Relaxed structures: Au3In5Sb

Films of Au3In5Sb with (010) faces were cut to different thicknesses. Each has the bulk's composition, and bare surfaces. Indices refer to the conventional cell of the ordered crystal (Imm2). The in-plane lattice was held at the bulk's, and all atoms relaxed.

Au3In5Sb (Imm2), relaxed in BEEF-vdW (VASP):
{"group": "Imm2", "cell": {"a": 4.754, "b": 14.607, "c": 6.86}, "sites": [["Au", "2b", 0, 0.5, 0.9977], ["Au", "4d", 0, 0.1664, 0.0012], ["In", "2a", 0, 0, 0.7502], ["In", "4d", 0, 0.3294, 0.7536], ["In", "4d", 0, 0.3349, 0.2474], ["Sb", "2a", 0, 0, 0.2476]]}

The (010) surface of Au3In5Sb (Imm2), 7.0 Å film, relaxed in r2SCAN (VASP):
9
Lattice="4.6652 0 0 0 6.6454 0 0 0 17.7878" pbc="T T F"
In 0 5.023 6.284
In 0 1.664 6.484
Au 2.333 3.296 6.698
In 2.333 1.575 8.894
Sb 2.333 5.047 8.894
Au 0 6.637 8.894
Au 2.333 3.296 11.089
In 0 1.664 11.304
In 0 5.023 11.504

The (010) surface of Au3In5Sb (Imm2), 7.0 Å film, relaxed in PBEsol (VASP):
9
Lattice="4.6344 0 0 0 6.5992 0 0 0 17.7878" pbc="T T F"
In 0 4.98 6.351
In 0 1.671 6.545
Au 2.317 3.28 6.696
In 2.317 1.568 8.894
Sb 2.317 4.99 8.894
Au 0 6.577 8.894
Au 2.317 3.28 11.092
In 0 1.671 11.242
In 0 4.98 11.437

The (010) surface of Au3In5Sb (Imm2), 7.0 Å film, relaxed in BEEF-vdW (VASP):
9
Lattice="4.7557 0 0 0 6.8603 0 0 0 17.7878" pbc="T T F"
In 0 5.203 6.171
In 0 1.712 6.39
Au 2.378 3.406 6.66
In 2.378 1.611 8.894
Sb 2.378 5.228 8.894
Au 0 6.819 8.894
Au 2.378 3.406 11.128
In 0 1.712 11.398
In 0 5.203 11.616

The (010) surface of Au3In5Sb (Imm2), 13.9 Å film, relaxed in BEEF-vdW (VASP):
18
Lattice="4.7557 0 0 0 6.8603 0 0 0 24.7626" pbc="T T F"
In 0 5.188 6.02
In 0 1.641 6.163
Au 2.378 3.351 6.431
Sb 2.378 5.17 8.682
In 2.378 1.664 8.76
Au 0 6.844 8.769
Au 2.378 3.482 11.102
In 0 1.738 11.155
In 0 5.224 11.239
In 2.378 1.794 13.523
In 2.378 5.168 13.607
Au 0 0.051 13.661
Au 2.378 3.414 15.993
In 0 5.095 16.003
Sb 0 1.74 16.081
Au 0 6.781 18.332
In 2.378 5.071 18.599
In 2.378 1.758 18.743

The (010) surface of Au3In5Sb (Imm2), 20.9 Å film, relaxed in r2SCAN (VASP):
27
Lattice="4.6652 0 0 0 6.6454 0 0 0 31.7375" pbc="T T F"
In 0 4.973 6.16
In 0 1.549 6.377
Au 2.333 3.209 6.567
Sb 2.333 4.984 8.749
In 2.333 1.591 8.844
Au 0 6.618 8.894
In 0 1.705 11.149
Au 2.333 3.365 11.125
In 0 5.006 11.249
In 2.333 1.719 13.444
Au 0 0.048 13.492
In 2.333 5.025 13.513
Sb 0 1.689 15.869
Au 2.333 3.389 15.869
In 0 5.05 15.869
Au 0 0.048 18.245
In 2.333 5.025 18.224
In 2.333 1.719 18.293
In 0 5.006 20.488
In 0 1.705 20.588
Au 2.333 3.365 20.613
Au 0 6.618 22.844
In 2.333 1.591 22.893
Sb 2.333 4.984 22.988
Au 2.333 3.209 25.171
In 0 1.549 25.36
In 0 4.973 25.578

The (010) surface of Au3In5Sb (Imm2), 20.9 Å film, relaxed in PBEsol (VASP):
27
Lattice="4.6344 0 0 0 6.5992 0 0 0 31.7375" pbc="T T F"
In 0 4.951 6.297
In 0 1.572 6.482
Au 2.317 3.217 6.642
Sb 2.317 4.947 8.834
In 2.317 1.591 8.903
Au 0 6.568 8.947
In 0 1.684 11.196
Au 2.317 3.335 11.179
In 0 4.964 11.295
Au 0 0.04 13.525
In 2.317 1.693 13.471
In 2.317 4.981 13.542
Sb 0 1.673 15.869
Au 2.317 3.342 15.869
In 0 4.993 15.869
Au 0 0.04 18.212
In 2.317 4.981 18.196
In 2.317 1.693 18.266
In 0 4.964 20.443
In 0 1.684 20.541
Au 2.317 3.335 20.559
In 2.317 1.591 22.834
Au 0 6.568 22.79
Sb 2.317 4.947 22.903
Au 2.317 3.217 25.096
In 0 1.572 25.255
In 0 4.951 25.441

The (010) surface of Au3In5Sb (Imm2), 20.9 Å film, relaxed in BEEF-vdW (VASP):
27
Lattice="4.7557 0 0 0 6.8603 0 0 0 31.7375" pbc="T T F"
In 0 5.179 5.838
In 0 1.633 6.038
Au 2.378 3.36 6.28
In 2.378 1.647 8.606
Sb 2.378 5.157 8.552
Au 0 6.816 8.622
In 0 1.732 10.977
Au 2.378 3.46 10.951
In 0 5.176 11.077
Au 0 0.042 13.413
In 2.378 1.778 13.369
In 2.378 5.154 13.438
Sb 0 1.712 15.869
Au 2.378 3.444 15.869
In 0 5.187 15.869
Au 0 0.042 18.325
In 2.378 5.154 18.299
In 2.378 1.778 18.369
In 0 5.176 20.661
In 0 1.732 20.761
Au 2.378 3.46 20.786
In 2.378 1.647 23.131
Au 0 6.816 23.115
Sb 2.378 5.157 23.185
Au 2.378 3.36 25.457
In 0 1.633 25.7
In 0 5.179 25.899
